Relaxed structures: WO3

In WO3, one O atom in 24 (next to 1 W) was replaced by N, F or Cl. All runs used one cell of 32 atoms, in which the atoms and the lattice relaxed.

F substituting for O (next to 1 W) in WO3 (P-421m), 1 in 24, spin-polarized, relaxed in r2SCAN:
32
Lattice="-0.0012 -0.0012 7.8235 7.54 -0.0013 3.9106 -0.0013 7.54 3.9106" pbc="T T T"
W 1.97 1.789 3.692
O 5.655 0.051 3.861
O 0.019 1.886 3.932
O 3.822 1.885 3.861
O 1.883 3.737 3.952
W 5.729 1.959 4.082
W 1.787 5.558 4.183
O 1.96 1.853 5.844
O 5.704 1.934 5.898
O 1.856 5.626 5.932
W 1.957 1.788 7.604
W 5.559 5.739 7.603
O 5.654 0.041 7.835
O 0.012 1.886 7.783
O 3.812 1.883 7.835
W 5.728 1.957 7.796
O 5.655 3.788 7.843
O 3.745 5.66 7.836
O 1.889 7.516 7.836
O 1.88 3.737 7.862
O 7.506 5.653 7.863
W 1.786 5.557 8.095
O 1.895 1.852 9.757
F 5.692 1.921 9.79
O 1.853 5.624 9.844
O 5.623 5.729 9.755
W 5.558 5.726 11.515
O 5.656 3.781 11.694
O 3.743 5.654 11.746
O 1.883 7.514 11.746
O 7.507 5.65 11.773
O 5.622 5.665 13.667

F substituting for O (next to 1 W) in WO3 (P-421m), 1 in 24, spin-polarized, relaxed in PBEsol:
32
Lattice="-0.0002 -0.0002 7.8036 7.5427 -0.0003 3.9016 -0.0003 7.5427 3.9016" pbc="T T T"
W 1.937 1.825 3.697
O 5.659 0.041 3.857
O 0.009 1.887 3.915
O 3.812 1.887 3.857
O 1.887 3.749 3.937
W 5.7 1.928 4.065
W 1.823 5.595 4.162
O 1.94 1.867 5.826
O 5.688 1.917 5.883
O 1.869 5.64 5.922
W 1.924 1.824 7.599
W 5.596 5.708 7.599
O 5.658 0.033 7.813
O 0.003 1.888 7.764
O 3.804 1.887 7.813
W 5.699 1.928 7.774
O 1.884 3.75 7.838
O 5.658 3.781 7.816
O 3.757 5.662 7.822
O 7.52 5.658 7.839
O 1.89 7.529 7.822
W 1.823 5.595 8.064
O 1.888 1.867 9.728
O 5.638 5.711 9.727
F 5.682 1.911 9.766
O 1.868 5.639 9.824
W 5.596 5.696 11.5
O 5.659 3.774 11.665
O 3.756 5.657 11.723
O 7.521 5.655 11.74
O 1.885 7.528 11.723
O 5.638 5.66 13.629
